Tetragonal KSr2SbO from first principles

KSr2SbO was built from NaSr2SbO (P4/mmm) by replacing Na by K.

VASP relaxed the cell in r2SCAN, with PBE PAW potentials (O, K_sv, Sr_sv, Sb), a 520 eV cutoff, Gaussian smearing of 0.02 eV. A copy was also relaxed with the hybrid HSE06 (VASP).

Computing times, on virtual CPUs of a shared Intel Xeon server
Method | k-points | One run
r2SCAN (VASP) | 5×5×5 | not given
TASK (GPAW) | 5×5×5 | 2 min on 2 CPUs
rSCAN (GPAW) | 5×5×5 | 3 min on 2 CPUs
ωB97X (VASP) | 3×3×3 | not given
HSE06 (VASP) | 3×3×3 | not given
One run is the wall time to compute the 5-atom cell from scratch, at fixed geometry with those k-points, plus any analysis of its bands, orbitals and charges, which differs between methods. Semilocal runs correct the energies, forces and stresses of ωB97X (VASP) and HSE06 (VASP) for a coarse k-mesh, and a single run's time leaves them out.

Spin-orbit coupling is left out of the gap, though the crystal holds Sb. A mobility here is the drift mobility that phonons alone allow, with no impurities, defects or alloy disorder; a Hall mobility can be 0.6 to 2 times that. It is from the Boltzmann equation at the r2SCAN geometry, with bands fitted to a separate HSE06 run and spin–orbit coupling added. The phonons and couplings are PBEsol's, as the program for them takes no meta-GGA. The phonons are adjusted to match the speeds of sound and zone-centre vibrations of r2SCAN (VASP), and PBEsol's permittivity is lowered by a rule tuned to measured ones. In tests with r2SCAN the mobility was 0.7 to 1.2 times the highest measured one for the purest crystals (Si, Ge, GaAs and InP). Across 33 crystals this ratio was typically 1.3, as it was with PBEsol, and between 0.8 and 5 in four cases out of five. A change of under about 10% can be numerical. The HSE06 k-mesh is coarse, which can put its gap about 0.05 eV off.

Property | r2SCAN | HSE06
Band gap (eV) | 0.90 | 1.14
Formation energy (eV/atom) | −1.729 | −1.580
Volume per atom (Å³) | 27.06 | 27.08
Electron mobility at 300 K (mean over directions), in cm²/(V s) | 131 | n/a

In r2SCAN the gap is direct; the valence edge is mainly Sb p; the conduction edge is mainly Sr d. ωB97X typically makes a semiconductor's gap 4.2 eV too wide. The hybrid ωB97X in the program VASP disagrees on the band gap, giving 5.16 eV. TASK in the program GPAW disagrees on the band gap, giving 1.72 eV.

At 0 K, r2SCAN finds no imaginary vibration at the zone centre, though the machine-learned potential MACE-MPA-0 finds a vibration that is very soft or unstable.

data_KSr2SbO
_symmetry_space_group_name_H-M 'P4/mmm'
_symmetry_Int_Tables_number 123
_cell_length_a 5.137
_cell_length_b 5.137
_cell_length_c 5.128
_cell_angle_alpha 90
_cell_angle_beta 90
_cell_angle_gamma 90
loop_
_atom_site_label
_atom_site_fract_x
_atom_site_fract_y
_atom_site_fract_z
O1 0 0 0.5
K1 0 0 0
Sr1 0 0.5 0.5
Sb1 0.5 0.5 0